Relaxed structures: ScAlO3

In ScAlO3, every Al atom was replaced by Ga or In. Each began in the structure of ScAlO3, and the atoms and the lattice relaxed within its symmetry.

ScAlO3 (R3c), relaxed in rSCAN (VASP):
{"group": "R3c", "cell": {"a": 5.065, "c": 13.104}, "sites": [["Al", "6a", 0, 0, 0.3508], ["O", "18b", 0.0639, 0.3469, 0.922], ["Sc", "6a", 0, 0, 0.1332]]}

ScInO3 (R3c), relaxed in rSCAN (VASP):
{"group": "R3c", "cell": {"a": 5.415, "c": 14.468}, "sites": [["In", "6a", 0, 0, 0.3585], ["O", "18b", 0.0144, 0.306, 0.2486], ["Sc", "6a", 0, 0, 0.1456]]}

ScGaO3 (R3c), held on the lattice of ScAlO3, relaxed in PBEsol (VASP):
{"group": "R3c", "cell": {"a": 5.07, "c": 13.142}, "sites": [["Ga", "6a", 0, 0, 0.3547], ["O", "18b", 0.0505, 0.3551, 0.9195], ["Sc", "6a", 0, 0, 0.1367]]}
